Relaxed structures from a DFT study of Bi on Ga's site in GaN (P63mc); neutral

They can include metastable forms, forms that only their symmetry keeps from distorting, and reference structures, such as a clean host or a free molecule. Many lattices were held, and may come from another functional.

A supercell with the defect (1 Bi, 35 Ga and 36 N atoms), relaxed in r2SCAN:
72
Lattice="9.567 0 0 4.7835 8.2853 0 0 0 10.3854" pbc="T T T"
Ga 3.232 1.836 0.001
Ga 6.341 1.836 0.001
Ga 4.786 4.606 0.002
Ga 7.962 4.645 0
Ga 11.177 4.644 0
Ga 6.408 7.337 0.001
Ga 12.732 7.337 0
Bi 9.57 1.844 0.057
N 3.177 1.833 1.961
N 6.384 1.834 1.961
N 4.781 4.6 1.954
N 7.979 4.595 1.961
N 11.15 4.595 1.961
N 6.375 7.372 1.961
N 9.564 7.362 1.952
N 12.754 7.372 1.961
N 9.565 1.838 2.389
Ga 4.781 0.916 2.594
Ga 3.185 3.679 2.594
Ga 6.377 3.679 2.594
Ga 4.781 6.443 2.594
Ga 7.972 6.443 2.594
Ga 11.157 6.443 2.594
Ga 1.627 0.898 2.701
Ga 7.935 0.898 2.701
Ga 9.565 3.72 2.701
N 4.786 0.919 4.543
N 3.196 3.687 4.545
N 6.377 3.687 4.545
N 4.787 6.442 4.545
N 7.979 6.448 4.543
N 11.161 6.448 4.543
N 1.632 0.903 4.637
N 7.941 0.903 4.637
N 9.57 3.724 4.637
Ga 9.57 1.843 5.173
Ga 3.216 1.854 5.203
Ga 6.356 1.854 5.203
Ga 4.786 4.605 5.195
Ga 7.954 4.621 5.203
Ga 11.185 4.621 5.203
Ga 6.384 7.341 5.203
Ga 12.755 7.341 5.203
Ga 9.57 7.367 5.194
N 3.211 1.857 7.139
N 6.35 1.856 7.139
N 7.942 4.613 7.139
N 11.187 4.614 7.139
N 6.373 7.332 7.139
N 12.756 7.332 7.139
N 9.565 1.839 7.165
N 4.781 4.601 7.154
N 9.565 7.362 7.152
Ga 1.628 0.898 7.712
Ga 7.934 0.898 7.712
Ga 9.565 3.722 7.711
Ga 4.781 0.919 7.799
Ga 3.19 3.683 7.795
Ga 6.372 3.682 7.795
Ga 4.781 6.438 7.795
Ga 7.97 6.442 7.799
Ga 11.159 6.442 7.799
N 1.813 0.799 9.62
N 7.76 0.799 9.62
N 9.57 3.935 9.62
N 4.787 0.919 9.749
N 7.979 6.449 9.749
N 11.16 6.449 9.749
N 3.189 3.683 9.755
N 6.384 3.683 9.755
N 4.786 6.451 9.755
Ga 9.57 7.368 10.381

A supercell with the defect (1 Bi, 95 Ga and 96 N atoms), relaxed in r2SCAN:
192
Lattice="12.756 0 0 6.378 11.047 0 0 0 15.5782" pbc="T T T"
Ga 3.257 1.833 -0.001
Ga 6.378 1.846 0.007
Bi 12.753 1.838 0.021
Ga 4.787 4.605 0.001
Ga 7.972 4.604 0
Ga 11.137 4.665 -0.001
Ga 14.377 4.666 -0.001
Ga 6.379 7.363 0
Ga 9.563 7.362 0.007
Ga 15.949 7.362 0.007
Ga 8.014 10.075 -0.001
N 3.186 1.837 1.961
N 6.378 1.844 1.963
N 9.57 1.837 1.96
N 4.781 4.601 1.958
N 7.975 4.601 1.958
N 11.166 4.602 1.961
N 14.346 4.602 1.961
N 6.378 7.368 1.958
N 9.564 7.363 1.964
N 12.756 7.363 1.957
N 15.947 7.363 1.963
N 7.974 10.132 1.961
N 11.16 10.127 1.957
N 14.351 10.127 1.956
N 17.537 10.131 1.96
N 12.757 1.842 2.329
Ga 4.787 0.919 2.603
Ga 7.969 0.919 2.603
Ga 3.186 3.68 2.604
Ga 6.378 3.684 2.599
Ga 9.57 3.68 2.603
Ga 4.785 6.443 2.599
Ga 7.971 6.443 2.599
Ga 11.16 6.448 2.603
Ga 14.351 6.448 2.603
Ga 6.378 9.21 2.603
Ga 9.569 9.203 2.603
Ga 12.756 9.206 2.594
Ga 15.942 9.203 2.603
Ga 1.63 0.9 2.688
Ga 11.126 0.901 2.687
Ga 12.756 3.724 2.688
N 1.625 0.905 4.626
N 4.788 0.922 4.558
N 7.971 0.922 4.557
N 11.133 0.905 4.625
N 3.188 3.682 4.562
N 6.379 3.684 4.553
N 9.57 3.682 4.562
N 12.757 3.718 4.626
N 4.785 6.445 4.553
N 7.973 6.445 4.553
N 11.161 6.448 4.558
N 14.353 6.448 4.558
N 6.379 9.209 4.561
N 9.569 9.204 4.558
N 12.757 9.207 4.55
N 15.945 9.204 4.557
Ga 3.206 1.845 5.223
Ga 6.379 1.843 5.194
Ga 9.553 1.845 5.222
Ga 12.757 1.843 5.183
Ga 4.786 4.605 5.193
Ga 7.972 4.605 5.193
Ga 11.152 4.616 5.223
Ga 14.362 4.616 5.223
Ga 6.379 7.364 5.193
Ga 9.567 7.365 5.194
Ga 12.757 7.367 5.194
Ga 15.947 7.365 5.194
Ga 7.979 10.113 5.222
Ga 11.164 10.126 5.194
Ga 14.35 10.126 5.194
Ga 17.535 10.113 5.222
N 6.377 1.842 7.148
N 4.787 4.605 7.147
N 7.969 4.605 7.147
N 6.378 7.36 7.147
N 9.565 7.363 7.149
N 12.755 7.366 7.148
N 15.946 7.363 7.148
N 11.163 10.125 7.148
N 14.348 10.125 7.148
N 3.195 1.844 7.171
N 9.56 1.844 7.17
N 12.755 1.841 7.153
N 11.155 4.607 7.17
N 14.356 4.607 7.171
N 7.973 10.119 7.17
N 17.538 10.119 7.17
Ga 1.591 0.922 7.791
Ga 4.789 0.917 7.792
Ga 7.966 0.917 7.791
Ga 11.164 0.922 7.791
Ga 3.197 3.687 7.794
Ga 6.378 3.683 7.79
Ga 9.558 3.687 7.793
Ga 12.756 3.679 7.792
Ga 4.784 6.443 7.79
Ga 7.971 6.443 7.79
Ga 11.161 6.45 7.792
Ga 14.35 6.45 7.792
Ga 6.378 9.196 7.793
Ga 9.572 9.202 7.792
Ga 12.755 9.205 7.791
Ga 15.939 9.202 7.791
N 4.791 0.916 9.742
N 7.966 0.916 9.742
N 3.198 3.688 9.74
N 6.379 3.684 9.745
N 9.559 3.688 9.739
N 4.785 6.444 9.745
N 7.973 6.444 9.745
N 11.163 6.452 9.743
N 14.35 6.452 9.742
N 6.379 9.196 9.739
N 9.575 9.203 9.742
N 12.757 9.206 9.746
N 15.938 9.203 9.741
N 1.595 0.921 9.752
N 11.162 0.921 9.751
N 12.757 3.683 9.752
Ga 3.201 1.847 10.365
Ga 6.379 1.843 10.385
Ga 9.556 1.847 10.364
Ga 12.756 1.841 10.395
Ga 4.787 4.605 10.389
Ga 7.97 4.605 10.388
Ga 11.152 4.61 10.366
Ga 14.361 4.61 10.366
Ga 6.379 7.362 10.389
Ga 9.567 7.365 10.385
Ga 12.757 7.367 10.387
Ga 15.947 7.365 10.385
Ga 7.974 10.115 10.366
Ga 11.164 10.126 10.387
Ga 14.35 10.126 10.387
Ga 17.539 10.114 10.364
N 6.377 1.844 12.337
N 3.211 1.853 12.311
N 9.542 1.853 12.309
N 4.786 4.604 12.345
N 7.968 4.604 12.344
N 11.139 4.616 12.312
N 14.372 4.616 12.311
N 6.377 7.36 12.345
N 9.563 7.362 12.337
N 12.755 7.363 12.343
N 15.947 7.362 12.337
N 7.973 10.099 12.311
N 11.16 10.126 12.343
N 14.35 10.126 12.342
N 17.538 10.098 12.309
N 12.754 1.84 12.375
Ga 1.641 0.893 12.914
Ga 11.111 0.891 12.912
Ga 12.755 3.736 12.915
Ga 4.788 0.921 12.979
Ga 7.965 0.921 12.979
Ga 3.19 3.683 12.973
Ga 6.377 3.681 12.983
Ga 9.565 3.682 12.973
Ga 4.782 6.444 12.983
Ga 7.972 6.444 12.983
Ga 11.157 6.448 12.98
Ga 14.354 6.448 12.979
Ga 6.377 9.204 12.973
Ga 9.568 9.199 12.98
Ga 12.755 9.205 12.983
Ga 15.942 9.199 12.979
N 1.844 0.78 14.821
N 10.908 0.775 14.818
N 12.758 3.967 14.822
N 4.825 0.916 14.934
N 7.93 0.916 14.934
N 3.187 3.681 14.939
N 6.379 3.685 14.941
N 9.572 3.68 14.938
N 4.786 6.444 14.941
N 7.971 6.443 14.941
N 11.145 6.482 14.935
N 14.367 6.482 14.934
N 6.378 9.211 14.938
N 9.592 9.172 14.935
N 12.756 9.206 14.938
N 15.92 9.171 14.934
Ga 9.499 1.831 15.576
Ga 12.756 7.37 15.574
Ga 11.166 10.124 15.574
Ga 14.346 10.124 15.574
Ga 17.497 10.073 15.576

A supercell with the defect (1 Bi, 35 Ga and 36 N atoms), relaxed in HSE06 with r2SCAN's correction to the forces for the k-mesh:
72
Lattice="9.5511 0 0 4.7755 8.2715 0 0 0 10.3603" pbc="T T T"
Ga 4.778 4.598 0.002
Bi 9.552 1.839 0.057
N 9.549 7.35 1.948
N 3.172 1.83 1.957
N 6.374 1.831 1.957
N 4.773 4.593 1.95
N 7.966 4.588 1.956
N 11.132 4.588 1.957
N 6.365 7.36 1.957
N 12.732 7.361 1.956
N 9.549 1.836 2.392
Ga 4.773 0.914 2.587
Ga 3.18 3.673 2.587
Ga 6.367 3.673 2.587
Ga 4.773 6.433 2.587
Ga 7.959 6.433 2.588
Ga 11.138 6.433 2.587
Ga 1.623 0.898 2.695
Ga 7.923 0.898 2.694
Ga 9.549 3.714 2.694
N 4.778 0.918 4.533
N 3.19 3.681 4.535
N 6.367 3.681 4.535
N 4.779 6.432 4.535
N 7.965 6.437 4.533
N 11.143 6.438 4.533
N 1.631 0.901 4.628
N 7.926 0.901 4.628
N 9.554 3.72 4.628
Ga 9.554 1.841 5.155
Ga 3.211 1.851 5.19
Ga 6.346 1.85 5.19
Ga 4.778 4.598 5.181
Ga 7.941 4.614 5.19
Ga 11.166 4.614 5.19
Ga 6.373 7.329 5.19
Ga 12.734 7.329 5.19
Ga 9.554 7.355 5.18
N 9.549 1.836 7.148
N 3.206 1.853 7.122
N 6.34 1.853 7.122
N 4.773 4.593 7.137
N 7.93 4.606 7.123
N 11.168 4.606 7.122
N 6.363 7.32 7.123
N 12.735 7.32 7.122
N 9.549 7.35 7.135
Ga 1.625 0.897 7.691
Ga 7.921 0.896 7.69
Ga 9.549 3.715 7.691
Ga 4.773 0.917 7.779
Ga 3.185 3.677 7.775
Ga 6.361 3.676 7.775
Ga 4.774 6.427 7.775
Ga 7.957 6.431 7.779
Ga 11.141 6.432 7.779
N 1.803 0.802 9.598
N 7.751 0.8 9.597
N 9.555 3.919 9.599
N 4.778 0.917 9.726
N 3.184 3.677 9.733
N 6.374 3.677 9.733
N 4.779 6.44 9.733
N 7.966 6.438 9.726
N 11.142 6.437 9.726
Ga 3.226 1.832 10.359
Ga 6.33 1.832 10.359
Ga 7.95 4.636 10.359
Ga 11.158 4.636 10.359
Ga 6.397 7.325 10.359
Ga 12.71 7.324 10.359
Ga 9.554 7.355 10.355

A supercell with the defect (1 Bi, 35 Ga and 36 N atoms), relaxed in PBEsol with r2SCAN's correction to the forces for the k-mesh:
72
Lattice="9.5416 0 0 4.7708 8.2633 0 0 0 10.3637" pbc="T T T"
Ga 3.224 1.832 0.002
Ga 6.325 1.832 0.002
Ga 4.774 4.593 0.004
Ga 7.94 4.631 0.002
Ga 11.149 4.632 0.002
Ga 6.389 7.317 0.002
Ga 12.7 7.317 0.002
Bi 9.546 1.841 0.057
N 4.768 4.588 1.95
N 9.539 7.342 1.947
N 3.169 1.829 1.956
N 6.367 1.829 1.957
N 7.957 4.583 1.957
N 11.121 4.583 1.957
N 6.358 7.352 1.957
N 12.72 7.352 1.957
N 9.539 1.834 2.384
Ga 4.768 0.913 2.59
Ga 3.177 3.669 2.59
Ga 6.359 3.67 2.59
Ga 4.768 6.426 2.59
Ga 7.951 6.426 2.59
Ga 11.127 6.426 2.59
Ga 1.623 0.895 2.693
Ga 7.912 0.895 2.693
Ga 9.539 3.712 2.693
N 4.774 0.917 4.533
N 3.187 3.677 4.535
N 6.36 3.677 4.535
N 4.774 6.425 4.535
N 7.958 6.432 4.533
N 11.132 6.432 4.533
N 1.628 0.901 4.626
N 7.92 0.901 4.626
N 9.545 3.716 4.626
Ga 3.208 1.849 5.193
Ga 6.339 1.849 5.193
Ga 9.545 1.839 5.159
Ga 4.774 4.593 5.185
Ga 7.933 4.609 5.193
Ga 11.156 4.61 5.192
Ga 6.367 7.321 5.193
Ga 9.544 7.348 5.185
Ga 12.722 7.321 5.193
N 9.539 1.834 7.147
N 3.203 1.851 7.124
N 6.333 1.851 7.124
N 4.768 4.588 7.139
N 7.92 4.601 7.124
N 11.157 4.602 7.123
N 6.356 7.312 7.124
N 9.539 7.342 7.137
N 12.723 7.312 7.124
Ga 1.623 0.895 7.694
Ga 7.914 0.896 7.694
Ga 9.539 3.711 7.694
Ga 4.768 0.916 7.785
Ga 3.181 3.673 7.779
Ga 6.355 3.672 7.779
Ga 4.768 6.42 7.779
Ga 7.949 6.424 7.785
Ga 11.13 6.425 7.784
N 1.814 0.793 9.597
N 7.737 0.795 9.598
N 9.545 3.931 9.596
N 4.775 0.917 9.729
N 3.181 3.673 9.735
N 6.367 3.673 9.735
N 4.774 6.433 9.735
N 7.958 6.432 9.729
N 11.132 6.432 9.729
Ga 9.545 7.348 10.36
